Tb2NiO4 (Cmce)

The starting structure is that of La2NiO4 (Cmce), with La replaced by Tb.

VASP relaxed the atoms and the lattice in PBE+U, with PBE PAW potentials (O, Ni_pv, Tb_3), a 520 eV cutoff, Gaussian smearing of 0.05 eV, U = 6.2 eV on Ni d and 4×4×2 k-points along the computed cell's own vectors. r2SCAN was run once at that geometry, with no U, from the same starting spins. The spins are collinear and spin–orbit coupling is left out, so no moment has an orbital part. An atom's moment is the part within a sphere round it, so the atoms' moments needn't add up to the cell's. In a test, such moments on V to Ni lay typically 0.2 to 0.4 μB from measured ordered moments. In a test, a search of spin orders like the one below ended with antiparallel spins for three in four known antiferromagnets, and with parallel ones for seven in eight ferromagnets.

Computing times, on virtual CPUs of a shared server
Method | k-points | Work | Runs | Total CPU time
PBE+U (VASP) | 4×4×2 | 1 cell of 28 atoms, relaxed | 8 | 6.4 h
r2SCAN (VASP) | 4×4×2 | 1 cell of 28 atoms, fixed geometry | 1 | 73 min
A total includes any relaxation, mostly from another method's geometry, and further runs for band edges, spin states, other properties or references, whose cells and meshes can differ.

A machine-learned potential finds that the relaxed structure, once disturbed, distorts and gains about 62 meV per atom or more. The 4f electrons of Tb are frozen in the core, as in Tb³⁺, so no computed moment includes theirs. By Hund's rules the free ion has 9 μB, from spin and orbit together, and a crystal's field can lower that. The PBE+U formation energy is against the pure elements, each relaxed by the same method but with no U on Ni. It includes the fitted corrections of Wang et al. (2021) that the Materials Project uses: −0.687 eV for each O and −2.541 eV for each Ni. In a test on known compounds, such values lay typically 0.05 eV per atom from measured enthalpies, and over 0.18 in one case of ten. It doesn't show whether the crystal is stable against other compounds.

The crystal is orthorhombic (Cmce). Its 28-atom cell in JSON:
{"lattice_angstrom": [[5.3195, 0.0, 0.0], [0.0, 0.0, 5.6412], [0.0, -11.6637, 0.0]], "species": ["O", "O", "O", "O", "O", "O", "O", "O", "O", "O", "O", "O", "O", "O", "O", "O", "Ni", "Ni", "Ni", "Ni", "Tb", "Tb", "Tb", "Tb", "Tb", "Tb", "Tb", "Tb"], "fractional": [[0.25, 0.25, 0.9691], [0.25, 0.75, 0.0309], [0.75, 0.75, 0.0309], [0.75, 0.25, 0.9691], [0.5, 0.0921, 0.6828], [0.5, 0.4079, 0.1828], [0.5, 0.9079, 0.3172], [0.5, 0.5921, 0.8172], [0.75, 0.25, 0.4691], [0.75, 0.75, 0.5309], [0.25, 0.75, 0.5309], [0.25, 0.25, 0.4691], [0.0, 0.0921, 0.1828], [0.0, 0.4079, 0.6828], [0.0, 0.9079, 0.8172], [0.0, 0.5921, 0.3172], [0.0, 0.0, 0.0], [0.5, 0.5, 0.0], [0.5, 0.0, 0.5], [0.0, 0.5, 0.5], [0.5, 0.9832, 0.8613], [0.5, 0.5168, 0.3613], [0.5, 0.0168, 0.1387], [0.5, 0.4832, 0.6387], [0.0, 0.9832, 0.3613], [0.0, 0.5168, 0.8613], [0.0, 0.0168, 0.6387], [0.0, 0.4832, 0.1387]]}

Spin moments in μB, without the 4f electrons of Tb, in the same order of atoms:
PBE+U: 0.00 0.00 0.00 0.00 −0.03 −0.03 −0.03 −0.03 0.00 0.00 0.00 0.00 0.03 0.03 0.03 0.03 1.72 −1.72 −1.72 1.72 −0.01 −0.01 −0.01 −0.01 0.01 0.01 0.01 0.01
r2SCAN: 0.00 0.00 0.00 0.00 −0.05 −0.05 −0.05 −0.05 0.00 0.00 0.00 0.00 0.05 0.05 0.05 0.05 1.56 −1.56 −1.56 1.56 −0.01 −0.01 −0.01 −0.01 0.01 0.01 0.01 0.01

Net spin moment of the 28-atom cell, without the 4f electrons of Tb: PBE+U gives 0.00 μB, r2SCAN gives 0.00 μB
Formation energy: PBE+U gives −3.078 eV/atom
Volume: PBE+U gives 12.50 Å³ per atom

In PBE+U the state given has antiparallel spins that cancel, and a gap at the computed k-points. Its spins started with sizes of 3 μB on Ni. The cell was doubled to hold this order. The crystal was first relaxed from a start with parallel spins, and two other patterns of signs were then tried at that geometry. The lower lay 68 meV per atom of Ni below the first state, so it was relaxed in its turn and is the one given. The first had parallel spins, with a net moment of 8.00 μB for this cell. An order that wasn't tried may lie lower. The relaxation kept the symmetry of the atoms and their starting spins. Any distortions of under 0.02 Å were then averaged out.